Relaxed structures from a DFT study of B on Mg's site in MgF2 (P42/mnm)

They can include metastable forms and reference structures, such as a clean host or a free molecule. Learned potentials proposed many of the starting structures, and made any amorphous part.

A periodic cell (BF52Mg25, charge +1), relaxed in r2SCAN:
78
Lattice="9.2388 0 -3.0447 0 4.6194 -9.1341 4.6194 9.2388 0" pbc="T T T"
F 8.657 5.278 -11.292
Mg 6.838 7.005 -10.711
F 10.181 8.255 -10.68
Mg 11.516 11.509 -10.678
F 10.114 12.922 -10.662
F 8.345 10.058 -10.628
Mg 4.65 4.621 -9.153
F 6.108 5.974 -9.201
F 10.632 6.003 -9.164
F 7.91 7.723 -9.211
F 7.845 12.451 -9.153
F 12.482 12.51 -9.196
F 3.196 7.803 -9.145
Mg 9.305 9.16 -9.141
Mg 4.569 9.282 -9.129
F 10.635 10.627 -9.133
F 6.004 10.676 -9.128
Mg 9.281 4.582 -9.047
F 1.473 5.856 -9.008
B 0.571 4.738 -8.834
F 1.071 3.892 -7.745
F 8.338 10.052 -7.652
F 12.957 10.209 -7.671
F 5.519 3.718 -7.64
F 3.746 5.546 -7.625
F 8.36 5.544 -7.627
Mg 6.942 6.927 -7.626
F 5.538 8.327 -7.649
F 10.176 8.287 -7.6
F 3.67 10.081 -7.575
Mg 7.041 11.468 -7.634
Mg 11.541 11.573 -7.635
Mg 2.43 6.992 -7.53
F 3.211 3.222 -6.124
F 7.765 3.317 -6.14
Mg 4.645 4.615 -6.096
Mg 9.216 4.629 -6.054
F 6.014 6.043 -6.094
F 10.634 6.002 -6.065
F 7.828 7.839 -6.092
Mg 4.653 9.241 -6.085
Mg 9.262 9.211 -6.088
F 6.005 10.695 -6.148
F 10.579 10.675 -6.136
F 3.261 7.835 -6.008
F 8.289 1.087 -4.754
Mg 2.324 2.281 -4.578
Mg 6.896 2.332 -4.602
F 10.121 3.638 -4.565
F 3.698 5.518 -4.592
Mg 6.91 6.957 -4.556
F 10.12 8.309 -4.561
F 8.321 10.129 -4.585
F 0.92 3.679 -4.534
F 5.529 3.748 -4.549
F 8.295 5.532 -4.531
Mg 2.325 6.906 -4.513
Mg 11.538 6.932 -4.519
F 5.527 8.382 -4.516
F 3.237 3.217 -3.087
Mg 9.232 4.569 -3.051
Mg 4.595 4.655 -3.052
Mg 4.513 9.343 -3.052
F 1.451 1.339 -3.025
F 5.991 1.416 -3.04
F 7.81 3.221 -3.035
F 10.579 5.95 -3.042
F 5.961 6.107 -2.982
F 12.412 7.683 -3.005
F 3.266 7.82 -3.006
F 7.767 7.873 -2.976
Mg 9.237 9.231 -3.047
Mg 2.354 2.347 -1.585
F 3.705 0.922 -1.504
F 5.5 3.765 -1.507
F 3.656 5.488 -1.534
Mg 7.022 6.823 -1.497
F 5.289 8.635 -0.882

A periodic cell (BF52Mg25, charge -1), relaxed in r2SCAN:
78
Lattice="9.2388 0 -3.0447 0 4.6194 -9.1341 4.6194 9.2388 0" pbc="T T T"
F 8.331 10.12 -10.651
Mg 11.54 11.531 -10.654
Mg 6.914 6.939 -10.643
F 10.146 8.308 -10.645
F 10.14 12.943 -10.629
F 8.297 5.671 -10.408
Mg 4.609 4.622 -9.135
Mg 9.242 4.623 -9.132
B 0.197 4.763 -9.129
F 1.461 6.048 -9.132
F 10.661 6.046 -9.09
F 5.959 6.057 -9.111
F 3.227 7.832 -9.133
F 7.789 7.904 -9.1
Mg 9.24 9.225 -9.13
Mg 4.614 9.259 -9.129
F 6.029 10.641 -9.137
F 10.629 10.626 -9.127
F 7.877 12.428 -9.133
F 12.464 12.437 -9.121
F 5.538 3.723 -7.627
F 3.707 5.52 -7.596
F 8.331 5.543 -7.587
Mg 2.322 6.931 -7.577
Mg 6.927 6.928 -7.614
F 5.524 8.329 -7.608
F 10.158 8.331 -7.605
F 3.696 10.112 -7.591
F 8.333 10.135 -7.613
F 12.949 10.142 -7.637
Mg 6.954 11.539 -7.609
Mg 11.554 11.546 -7.614
F 1.092 3.718 -7.377
F 3.313 3.16 -6.064
F 7.79 3.285 -6.123
Mg 4.638 4.609 -6.091
Mg 9.239 4.611 -6.094
F 6.019 6.022 -6.089
F 10.64 6.007 -6.086
F 3.239 7.836 -6.073
F 7.842 7.838 -6.095
Mg 4.633 9.238 -6.084
Mg 9.237 9.243 -6.089
F 6.057 10.602 -6.083
F 10.584 10.679 -6.114
F 12.92 10.289 -4.822
Mg 2.328 2.31 -4.581
Mg 6.923 2.316 -4.581
F 5.541 3.72 -4.562
F 10.147 3.687 -4.578
F 3.721 5.521 -4.572
F 8.325 5.506 -4.579
Mg 6.946 6.925 -4.567
Mg 11.546 6.912 -4.559
F 5.547 8.316 -4.59
F 10.15 8.323 -4.604
F 8.337 10.128 -4.551
F 0.926 3.709 -4.547
Mg 2.323 6.929 -4.547
F 1.427 1.422 -3.086
F 3.246 3.221 -3.059
F 6.056 5.98 -3.062
F 3.236 7.812 -3.052
F 7.939 7.77 -3.079
F 6.01 1.412 -3.046
F 7.811 3.23 -3.042
Mg 4.633 4.622 -3.047
Mg 9.222 4.583 -3.049
F 10.586 5.953 -3.043
F 12.325 7.689 -3.038
Mg 4.633 9.238 -3.043
Mg 9.282 9.213 -3.049
F 5.72 8.327 -1.761
Mg 2.327 2.308 -1.557
F 3.716 0.9 -1.54
F 5.521 3.715 -1.516
F 3.701 5.495 -1.541
Mg 6.965 6.915 -1.534

A periodic cell (BF52Mg25, atomic moments summing to 0.6 μB), relaxed in r2SCAN:
78
Lattice="9.2388 0 -3.0447 0 4.6194 -9.1341 4.6194 9.2388 0" pbc="T T T"
Mg 6.93 6.936 -10.656
F 10.149 8.248 -10.664
Mg 11.557 11.541 -10.681
F 10.149 12.946 -10.661
F 8.363 10.108 -10.65
F 8.303 5.67 -10.427
F 12.502 12.433 -9.152
B 0.598 4.599 -9.136
Mg 4.654 4.628 -9.148
Mg 9.174 4.678 -9.117
F 1.464 5.801 -9.136
F 5.969 6.069 -9.11
F 3.172 7.779 -9.136
F 7.79 7.919 -9.1
Mg 4.594 9.229 -9.133
Mg 9.277 9.196 -9.133
F 6.03 10.633 -9.139
F 10.642 10.627 -9.143
F 7.913 12.412 -9.139
F 1.019 3.863 -7.941
F 5.538 3.723 -7.629
F 3.706 5.511 -7.62
F 8.333 5.572 -7.565
Mg 6.924 6.951 -7.611
F 5.51 8.335 -7.601
F 10.174 8.294 -7.601
F 3.675 10.081 -7.603
F 8.363 10.116 -7.614
F 12.942 10.16 -7.649
Mg 7.006 11.489 -7.644
Mg 11.549 11.556 -7.622
Mg 2.352 6.927 -7.548
F 5.99 10.693 -6.152
F 3.193 3.236 -6.133
F 7.784 3.295 -6.127
Mg 4.638 4.616 -6.097
Mg 9.227 4.619 -6.08
F 1.456 5.96 -6.071
F 6.004 6.046 -6.077
F 10.649 5.995 -6.065
F 7.824 7.858 -6.075
Mg 4.619 9.241 -6.084
Mg 9.26 9.223 -6.085
F 10.589 10.671 -6.12
F 3.238 7.822 -6.045
F 8.295 1.044 -4.789
Mg 2.301 2.31 -4.599
Mg 6.925 2.313 -4.574
F 10.133 3.647 -4.573
F 0.892 3.709 -4.594
F 5.53 3.726 -4.571
F 3.727 5.514 -4.568
Mg 6.925 6.946 -4.557
F 10.138 8.31 -4.57
F 8.317 10.145 -4.586
F 8.318 5.534 -4.55
Mg 2.33 6.895 -4.527
Mg 11.561 6.918 -4.529
F 5.532 8.363 -4.532
F 1.436 1.366 -3.066
F 3.222 3.221 -3.092
Mg 9.234 4.574 -3.051
Mg 9.259 9.243 -3.054
F 5.981 1.432 -3.047
F 7.797 3.257 -3.048
Mg 4.632 4.618 -3.045
F 10.598 5.958 -3.042
F 5.991 6.081 -2.996
F 12.455 7.681 -3.04
F 3.279 7.795 -3.02
F 7.814 7.859 -3.01
Mg 4.558 9.293 -3.046
Mg 2.343 2.322 -1.59
F 3.701 0.901 -1.525
F 5.512 3.711 -1.516
F 3.679 5.461 -1.532
Mg 7.012 6.867 -1.504
F 5.637 8.488 -1.188

A periodic cell (BF52Mg25, charge +1), relaxed in r2SCAN:
78
Lattice="9.2388 0 -3.0447 0 4.6194 -9.1341 4.6194 9.2388 0" pbc="T T T"
F 8.264 5.546 -10.929
Mg 6.815 7.031 -10.652
F 10.142 8.285 -10.685
F 10.23 12.983 -10.678
F 8.381 10.155 -10.644
Mg 11.55 11.541 -10.549
F 6.032 6 -9.158
F 7.841 7.801 -9.162
Mg 9.307 4.545 -9.06
Mg 4.632 4.585 -9.128
F 0.921 5.425 -9.108
F 10.581 6.054 -9.136
F 3.109 7.747 -9.135
Mg 4.59 9.248 -9.125
Mg 9.229 9.223 -9.119
F 6.036 10.591 -9.139
F 10.653 10.609 -9.092
F 7.878 12.423 -9.143
F 12.439 12.488 -9.093
F 5.542 3.707 -7.595
F 3.655 5.513 -7.64
F 8.336 5.494 -7.615
Mg 6.935 6.91 -7.608
Mg 11.522 6.953 -7.61
F 5.48 8.279 -7.645
F 10.137 8.328 -7.597
F 8.34 10.129 -7.603
F 12.98 10.147 -7.592
F 3.71 10.177 -7.617
Mg 6.937 11.536 -7.618
Mg 11.556 11.532 -7.565
Mg 2.328 6.937 -7.534
F 0.971 3.61 -7.351
F 3.28 3.177 -6.076
Mg 4.592 4.633 -6.103
Mg 9.238 4.589 -6.067
F 6.027 5.995 -6.103
F 10.638 5.998 -6.099
F 7.868 7.809 -6.094
F 3.205 7.872 -6.071
Mg 4.644 9.235 -6.101
Mg 9.233 9.24 -6.071
F 6.074 10.556 -6.078
F 7.856 3.172 -6.02
F 10.671 10.621 -6.033
Mg 2.322 2.288 -4.602
F 5.48 3.765 -4.566
F 8.389 5.529 -4.567
F 3.681 5.577 -4.589
Mg 6.951 6.899 -4.571
Mg 11.528 6.933 -4.639
F 5.545 8.276 -4.632
Mg 6.821 2.406 -4.527
F 0.927 3.673 -4.489
F 10.153 3.659 -4.506
F 10.225 8.364 -4.527
F 8.328 10.123 -4.541
F 8.27 0.921 -4.232
F 3.223 3.248 -3.085
Mg 4.584 4.689 -3.059
F 6.073 5.951 -3.066
F 7.915 7.777 -3.066
Mg 4.704 9.159 -3.109
B 8.826 0.363 -3.014
F 1.377 1.409 -3.036
F 5.944 1.459 -3.02
F 7.791 3.276 -3.022
Mg 9.258 4.66 -3.03
F 10.753 6.121 -3.027
F 3.186 7.891 -3.046
F 12.979 8.269 -3.006
Mg 9.22 9.228 -3.031
F 5.585 8.24 -1.75
Mg 2.358 2.328 -1.623
F 3.663 0.879 -1.494
F 5.414 3.724 -1.52
F 3.689 5.586 -1.497
Mg 6.931 6.917 -1.525

A periodic cell (BF52Mg25, atomic moments summing to 0.6 μB), relaxed in r2SCAN:
78
Lattice="9.2388 0 -3.0447 0 4.6194 -9.1341 4.6194 9.2388 0" pbc="T T T"
B 13.591 13.577 -11.744
F 8.322 5.284 -10.803
Mg 6.877 6.969 -10.71
F 10.197 8.387 -10.665
F 8.355 10.145 -10.661
F 10.164 12.942 -10.669
Mg 11.479 11.486 -10.586
Mg 4.602 4.629 -9.156
F 6.062 5.999 -9.182
F 10.606 5.999 -9.188
F 7.882 7.755 -9.2
F 3.265 7.88 -9.171
F 1.472 6.101 -9.111
Mg 9.236 9.207 -9.146
Mg 4.621 9.262 -9.148
F 6.033 10.628 -9.147
F 10.611 10.626 -9.086
F 7.841 12.447 -9.139
F 12.452 12.462 -9.129
Mg 9.233 4.616 -9.045
Mg 2.339 6.949 -7.66
Mg 6.965 11.502 -7.663
F 5.296 12.93 -7.75
F 5.531 3.717 -7.647
F 8.325 5.541 -7.608
F 3.748 5.551 -7.621
Mg 6.919 6.933 -7.626
F 10.141 8.303 -7.634
F 5.551 8.351 -7.63
F 8.3 10.084 -7.634
F 3.704 10.17 -7.617
F 12.949 10.158 -7.637
Mg 11.551 11.542 -7.584
F 3.157 3.253 -6.154
F 7.804 3.282 -6.109
Mg 4.631 4.611 -6.115
Mg 9.239 4.621 -6.072
F 6.025 6.017 -6.109
F 10.633 6.018 -6.129
F 3.223 7.835 -6.12
F 7.857 7.825 -6.11
Mg 4.623 9.242 -6.085
Mg 9.254 9.222 -6.103
F 5.993 10.694 -6.14
F 10.544 10.695 -6.129
F 12.786 10.165 -4.767
Mg 2.318 2.305 -4.577
Mg 6.919 2.311 -4.592
F 0.916 3.712 -4.561
F 5.495 3.686 -4.588
F 10.172 3.744 -4.578
F 3.693 5.511 -4.604
F 8.355 5.546 -4.572
Mg 2.313 6.92 -4.616
Mg 6.926 6.935 -4.58
Mg 11.563 6.949 -4.649
F 5.548 8.345 -4.602
F 10.206 8.357 -4.571
F 8.321 10.137 -4.6
F 1.406 1.416 -3.079
F 3.219 3.222 -3.051
Mg 4.606 4.628 -3.067
Mg 9.261 4.624 -3.061
F 6.077 5.931 -3.105
F 10.698 6.08 -3.078
F 3.207 7.818 -3.117
F 7.914 7.793 -3.086
Mg 9.233 9.242 -3.064
F 5.999 1.413 -3.048
F 7.845 3.22 -3.044
Mg 4.624 9.246 -2.99
F 12.577 7.943 -2.873
F 5.568 8.18 -1.74
Mg 6.936 6.917 -1.57
F 3.728 0.909 -1.549
Mg 2.277 2.274 -1.517
F 5.524 3.739 -1.534
F 3.73 5.59 -1.531

A periodic cell (BF52Mg25, charge -1), relaxed in r2SCAN:
78
Lattice="9.2388 0 -3.0447 0 4.6194 -9.1341 4.6194 9.2388 0" pbc="T T T"
Mg 11.527 11.569 -10.675
F 10.149 12.991 -10.656
Mg 6.887 6.94 -10.648
F 10.098 8.331 -10.648
F 8.278 10.177 -10.648
F 8.227 5.638 -10.463
Mg 4.63 4.599 -9.123
Mg 9.129 4.707 -9.126
F 10.634 6.016 -9.111
F 5.94 6.063 -9.078
F 3.124 7.792 -9.12
F 7.744 7.916 -9.106
Mg 4.569 9.259 -9.132
Mg 9.175 9.281 -9.138
F 6.007 10.634 -9.068
F 10.623 10.645 -9.122
F 12.477 12.447 -9.134
B 1.432 4.455 -9.044
F 1.269 5.881 -8.954
F 8.203 12.167 -9.016
F 1.048 3.974 -7.731
F 10.068 8.283 -7.66
F 5.578 3.781 -7.574
F 3.634 5.516 -7.611
F 8.303 5.575 -7.564
Mg 11.489 6.91 -7.582
Mg 6.895 6.966 -7.588
F 5.467 8.339 -7.598
F 3.635 10.093 -7.598
F 12.944 10.196 -7.636
Mg 7.021 11.47 -7.62
Mg 11.538 11.564 -7.605
Mg 2.298 7.011 -7.519
F 8.304 10.053 -7.527
F 12.215 7.966 -6.167
F 3.19 3.237 -6.108
F 7.797 3.277 -6.104
Mg 4.614 4.633 -6.074
Mg 9.224 4.624 -6.073
F 10.639 5.987 -6.054
F 5.971 6.054 -6.073
F 7.815 7.838 -6.054
Mg 9.268 9.183 -6.064
Mg 4.59 9.269 -6.08
F 10.599 10.642 -6.118
F 5.962 10.717 -6.14
F 3.199 7.852 -6.036
F 8.325 1.025 -4.71
Mg 2.276 2.312 -4.584
Mg 6.937 2.291 -4.561
F 0.877 3.736 -4.596
F 5.474 3.661 -4.594
F 3.699 5.545 -4.552
F 8.338 5.562 -4.593
F 5.516 8.367 -4.623
F 8.302 10.155 -4.584
F 10.098 3.657 -4.538
Mg 6.895 6.943 -4.519
Mg 11.617 6.993 -4.536
F 10.114 8.315 -4.529
F 1.409 1.377 -3.059
F 3.183 3.234 -3.073
F 6.154 5.819 -3.111
F 5.956 1.439 -3.047
F 7.77 3.269 -3.034
Mg 4.642 4.612 -3.045
Mg 9.156 4.661 -3.036
F 10.594 5.995 -3.045
F 12.438 7.741 -2.996
F 7.809 7.882 -3.01
Mg 4.523 9.234 -3.023
Mg 9.228 9.256 -3.039
F 5.179 7.787 -2.047
Mg 2.289 2.318 -1.572
F 3.709 0.951 -1.5
F 5.448 3.678 -1.485
F 3.662 5.472 -1.542
Mg 6.836 7.095 -1.441

A periodic cell (BF128Mg63, charge +1), relaxed in r2SCAN:
192
Lattice="-9.2388 -9.2388 0 9.2388 -9.2388 0 0 -9.2388 12.1788" pbc="T T T"
F -1.401 -15.254 0.016
Mg -4.589 -13.882 -0.001
Mg 0.006 -13.863 -0.001
F -3.208 -12.467 0.008
F 1.408 -12.48 0.009
F 3.226 -10.656 0.01
F -1.397 -10.645 0.01
Mg -4.581 -9.239 0.012
Mg 0.009 -9.242 0.012
F -3.212 -7.843 0.009
F 1.401 -7.834 0.01
F 6.028 -7.838 0.003
F -1.399 -6.021 0.008
F 3.237 -6.018 0.009
Mg -4.634 -4.643 -0.001
Mg -0.019 -4.61 0.011
F -3.273 -3.273 0
F 1.4 -3.18 0.019
F -1.454 -1.536 0.031
F -7.765 -7.997 0.146
B -8.655 -9.121 0.32
F -0.564 -17.827 0.922
F -8.153 -9.967 1.409
Mg -2.374 -16.112 1.47
F -3.714 -14.754 1.541
F 0.937 -14.808 1.511
F -5.491 -12.974 1.522
F -0.904 -12.979 1.534
F 3.687 -12.99 1.537
Mg -6.833 -11.616 1.526
Mg -2.291 -11.558 1.533
Mg 2.313 -11.556 1.531
Mg 6.909 -11.582 1.497
F -3.713 -10.167 1.533
F 0.912 -10.159 1.53
F 5.517 -10.169 1.53
F -5.518 -8.326 1.541
F -0.909 -8.333 1.528
F 3.734 -8.319 1.526
Mg -2.299 -6.928 1.53
Mg 2.317 -6.932 1.523
F -3.74 -5.559 1.537
F 0.939 -5.504 1.523
Mg 2.419 -16.09 1.612
F -0.916 -3.737 1.551
F -3.115 -17.141 2.981
F 1.378 -17.08 3.018
F -1.328 -15.371 2.976
Mg 0.016 -13.88 3.044
F -7.853 -12.397 3.018
F -6.026 -10.634 3.035
F 7.89 -10.6 3
Mg 4.627 -9.253 3.036
Mg 0.004 -9.237 3.045
F -3.219 -7.839 3.05
F 1.408 -7.837 3.045
F -1.395 -6.017 3.05
F 3.233 -6.015 3.044
Mg 0.008 -4.625 3.049
Mg 0.044 -18.511 3.142
F 3.243 -15.245 3.127
Mg -4.604 -13.865 3.066
Mg 4.643 -13.835 3.066
F -3.213 -12.466 3.051
F 1.403 -12.477 3.053
F 6.036 -12.444 3.054
F -1.392 -10.648 3.053
F 3.221 -10.645 3.053
Mg -4.593 -9.246 3.064
F 0.945 -19.394 4.599
F -0.881 -17.58 4.572
F 3.692 -17.587 4.567
Mg -2.289 -16.187 4.561
Mg 2.316 -16.173 4.614
F -3.678 -14.789 4.554
F 0.911 -14.789 4.571
F 5.536 -14.75 4.58
F -5.515 -12.957 4.566
F -0.916 -12.988 4.557
F 3.71 -12.927 4.576
F 8.357 -12.921 4.563
Mg -6.902 -11.564 4.589
Mg -2.294 -11.557 4.577
Mg 2.304 -11.543 4.575
Mg 6.946 -11.54 4.564
F -3.706 -10.161 4.578
F 0.91 -10.149 4.567
F 5.551 -10.141 4.562
F -0.911 -8.327 4.561
F 3.745 -8.317 4.554
Mg -2.308 -6.921 4.567
Mg 2.322 -6.932 4.559
F 0.933 -5.511 4.565
F -1.393 -19.863 6.085
Mg -4.612 -18.483 6.089
Mg 0.013 -18.484 6.139
F -3.199 -17.092 6.083
F 1.396 -17.079 6.108
F 6.001 -17.063 6.075
F -6 -15.264 6.08
F -1.381 -15.28 6.084
F 3.215 -15.243 6.112
F 7.834 -15.233 6.074
Mg -9.232 -13.857 6.093
Mg -4.596 -13.868 6.096
Mg 0.003 -13.863 6.099
Mg 4.606 -13.826 6.093
F -7.822 -12.467 6.095
F -3.202 -12.466 6.097
F 1.389 -12.444 6.107
F 6.021 -12.437 6.088
F -6.006 -10.648 6.099
F -1.383 -10.65 6.098
F 3.205 -10.623 6.106
Mg -4.611 -9.243 6.102
Mg -0.001 -9.235 6.077
F 1.414 -7.848 6.077
F -0.933 -8.283 7.547
F -0.888 -22.163 7.603
Mg -2.303 -20.783 7.615
Mg 2.323 -20.799 7.627
F -3.725 -19.4 7.628
F 0.921 -19.399 7.634
F -5.522 -17.573 7.615
F -0.905 -17.574 7.633
F 3.697 -17.577 7.61
Mg -6.923 -16.179 7.589
Mg -2.301 -16.177 7.619
Mg 2.315 -16.164 7.635
Mg 6.903 -16.134 7.59
F -8.331 -14.791 7.618
F -3.689 -14.774 7.612
F 0.927 -14.747 7.632
F 5.509 -14.742 7.589
F -5.512 -12.952 7.609
F -0.902 -12.953 7.62
F 3.688 -12.915 7.646
Mg -2.294 -11.546 7.631
Mg 2.279 -11.515 7.631
F -3.69 -10.142 7.621
F 0.883 -10.108 7.66
Mg -0.005 -23.097 9.13
F -3.214 -21.697 9.14
F 1.409 -21.718 9.144
F -1.399 -19.875 9.141
F 3.225 -19.889 9.143
Mg -4.622 -18.474 9.144
Mg 4.615 -18.475 9.138
F -3.221 -17.086 9.143
F 1.399 -17.07 9.149
F 5.975 -17.041 9.098
F -6.001 -15.254 9.092
F -1.391 -15.269 9.14
F 3.228 -15.254 9.149
F 7.784 -15.179 9.089
Mg -0.007 -13.858 9.15
Mg 4.639 -13.869 9.125
Mg -4.595 -13.849 9.131
F -3.205 -12.454 9.146
Mg -0.114 -9.124 9.102
Mg 0.011 -18.483 9.157
F -7.794 -17.129 9.157
F 1.352 -12.375 9.207
F -1.349 -10.643 9.164
F 3.141 -10.588 9.211
F 8.316 -17.399 10.482
F 5.526 -19.386 10.646
Mg 6.92 -16.152 10.623
Mg -6.877 -16.127 10.589
F 0.905 -24.061 10.669
F -0.895 -22.192 10.665
F 3.686 -22.227 10.655
Mg -2.296 -20.792 10.661
Mg 2.316 -20.795 10.665
F -3.72 -19.401 10.661
F 0.914 -19.398 10.671
F -5.543 -17.567 10.69
F -0.908 -17.575 10.67
F 3.711 -17.568 10.668
Mg -2.299 -16.171 10.663
Mg 2.315 -16.169 10.671
F -3.732 -14.803 10.656
F 5.538 -14.765 10.661
F 0.937 -14.739 10.673
F -0.921 -12.975 10.659
F 3.745 -12.976 10.666
Mg 2.389 -11.634 10.692
Mg -2.308 -11.546 10.691
F 0.685 -9.846 11.323
F -6.012 -19.876 12.177
Mg 4.63 -18.495 12.176
F -6.049 -15.302 12.175

A periodic cell (BF128Mg63, charge -1), relaxed in r2SCAN:
192
Lattice="-9.2388 -9.2388 0 9.2388 -9.2388 0 0 -9.2388 12.1788" pbc="T T T"
F 3.167 -15.314 0.007
F -1.421 -15.215 0.005
Mg -0.005 -13.871 0.007
F -3.186 -12.467 0.008
F 1.403 -12.474 0.006
F 3.221 -10.653 0.01
Mg -4.561 -9.283 0
Mg 0.009 -9.239 0.002
Mg 4.644 -9.248 0.001
F -3.205 -7.843 0.011
F 1.405 -7.849 0.008
F -1.398 -6.021 0.009
F 3.236 -6.037 0.001
F -1.416 -1.475 0.021
F -5.62 -10.929 0.103
B -7.784 -9.409 0.095
F 1.433 -3.233 0.055
F 1.316 -17.218 0.204
F -8.143 -9.887 1.421
Mg -2.308 -16.174 1.514
F -3.691 -14.774 1.516
F 0.92 -14.77 1.542
F 3.692 -12.981 1.528
F -0.882 -12.936 1.532
Mg -6.798 -11.645 1.504
Mg -2.29 -11.553 1.526
Mg 2.315 -11.554 1.531
Mg 6.954 -11.524 1.481
F 0.912 -10.159 1.525
F 5.517 -10.152 1.545
F -5.544 -8.345 1.515
F -0.909 -8.335 1.526
F 3.698 -8.345 1.523
Mg -2.3 -6.925 1.527
Mg 2.323 -6.931 1.52
F -3.731 -5.551 1.527
F 0.923 -5.531 1.526
F -0.924 -3.746 1.536
Mg 2.354 -16.102 1.622
F -5.518 -13.071 1.577
F -3.618 -10.093 1.57
F -0.967 -17.465 1.714
Mg -0.061 -18.391 3.046
F -3.214 -12.463 3.045
F -7.854 -12.406 3.003
F 6.04 -12.444 3.031
F 7.899 -10.656 3.043
F -6.001 -10.645 3.025
Mg 0.005 -9.243 3.044
Mg 4.618 -9.236 3.046
F 1.396 -7.84 3.04
Mg 0.007 -4.616 3.034
F 1.431 -17.052 3.09
F -3.274 -17.037 3.076
F -1.441 -15.195 3.081
F 3.256 -15.235 3.104
Mg -4.58 -13.91 3.062
Mg -0.009 -13.853 3.064
Mg 4.653 -13.83 3.054
F 1.407 -12.465 3.058
F -1.384 -10.65 3.055
F 3.221 -10.648 3.055
Mg -4.603 -9.234 3.051
F -3.229 -7.818 3.052
F 3.239 -6.055 3.061
F -1.391 -6.023 3.051
F 0.912 -19.36 4.528
Mg 6.956 -11.541 4.549
F 3.711 -17.562 4.562
F -0.918 -17.547 4.616
Mg -2.318 -16.159 4.571
Mg 2.319 -16.154 4.611
F -3.718 -14.772 4.603
F 0.911 -14.766 4.579
F 5.546 -14.753 4.571
F -5.543 -12.958 4.553
F -0.901 -12.931 4.585
F 3.727 -12.935 4.567
F 8.347 -12.949 4.562
Mg -2.314 -11.55 4.568
Mg -6.938 -11.542 4.551
Mg 2.313 -11.545 4.589
F -3.717 -10.149 4.568
F 0.909 -10.15 4.56
F 5.551 -10.143 4.562
F -0.918 -8.331 4.552
F 3.697 -8.349 4.579
Mg -2.307 -6.925 4.574
Mg 2.309 -6.941 4.564
F 0.927 -5.516 4.555
F -1.377 -19.881 6.084
F 3.196 -19.871 6.067
Mg 0.013 -18.481 6.091
Mg 4.606 -18.472 6.089
F -3.219 -17.076 6.098
F 1.418 -17.093 6.1
F 6.006 -17.07 6.084
F -6.028 -15.263 6.091
F -1.41 -15.241 6.091
F 3.229 -15.249 6.11
F 7.837 -15.246 6.082
Mg -4.639 -13.861 6.095
Mg 0.001 -13.848 6.106
Mg 4.635 -13.842 6.094
F -7.838 -12.455 6.078
F -3.234 -12.474 6.074
F 1.416 -12.473 6.093
F 6.05 -12.455 6.069
F -1.433 -10.637 6.079
F 3.23 -10.641 6.101
Mg 4.629 -9.25 6.088
Mg -0.018 -9.244 6.083
F 1.389 -7.835 6.068
Mg 0.005 -4.625 6.087
F 0.904 -10.146 7.535
F -0.883 -22.175 7.604
Mg -2.299 -20.794 7.605
Mg 2.313 -20.788 7.61
F -3.685 -19.386 7.605
F 0.916 -19.393 7.611
F -5.51 -17.566 7.604
F -0.902 -17.571 7.612
F 3.694 -17.578 7.613
Mg -6.939 -16.201 7.6
Mg -2.299 -16.16 7.612
Mg 2.313 -16.172 7.629
Mg 6.922 -16.158 7.62
F -8.323 -14.78 7.609
F -3.714 -14.769 7.611
F 0.878 -14.826 7.588
F 5.524 -14.757 7.607
F -5.533 -12.949 7.613
F -0.901 -12.936 7.623
F 3.764 -12.905 7.585
Mg -2.353 -11.57 7.603
F -3.784 -10.189 7.574
F -0.906 -8.29 7.565
Mg 2.296 -11.544 7.654
F -1.615 -10.528 9.031
Mg 0.002 -23.113 9.134
F -3.204 -21.695 9.132
F 1.405 -21.713 9.134
F -1.375 -19.888 9.126
F 3.212 -19.888 9.136
Mg -4.601 -18.478 9.127
Mg 0.006 -18.479 9.136
Mg 4.633 -18.493 9.137
F -7.794 -17.132 9.123
F -3.206 -17.073 9.128
F 1.402 -17.088 9.143
F 5.982 -17.062 9.11
F -6.02 -15.261 9.113
F -1.388 -15.262 9.133
F 3.222 -15.267 9.133
F 7.802 -15.194 9.105
Mg -4.61 -13.86 9.14
Mg 0.042 -13.86 9.138
Mg 4.596 -13.835 9.14
F 1.583 -12.685 9.062
Mg -0.078 -9.258 9.143
F -3.222 -12.483 9.15
F 3.241 -10.618 9.155
F 0.613 -10.694 10.106
F 8.345 -17.446 10.488
F -3.641 -19.358 10.63
Mg -6.916 -16.194 10.605
F 5.538 -14.763 10.644
F -0.921 -12.997 10.631
F 0.914 -24.054 10.672
F -0.876 -22.18 10.657
F 3.678 -22.227 10.66
Mg -2.292 -20.799 10.651
Mg 2.316 -20.793 10.662
F 0.913 -19.397 10.659
F 5.501 -19.41 10.661
F -0.906 -17.574 10.66
F 3.697 -17.588 10.657
F -5.474 -17.544 10.674
Mg -2.297 -16.163 10.658
Mg 2.323 -16.172 10.663
Mg 6.954 -16.188 10.656
F -3.737 -14.807 10.663
F 0.903 -14.804 10.684
F 3.702 -12.948 10.662
Mg -2.221 -11.485 10.662
Mg 2.249 -11.405 10.722
F -1.382 -19.882 12.177
F 5.988 -17.054 12.174
Mg -4.624 -13.871 12.175
Mg 4.63 -13.858 12.161
Mg -0.003 -13.833 12.172
F -3.248 -12.489 12.169
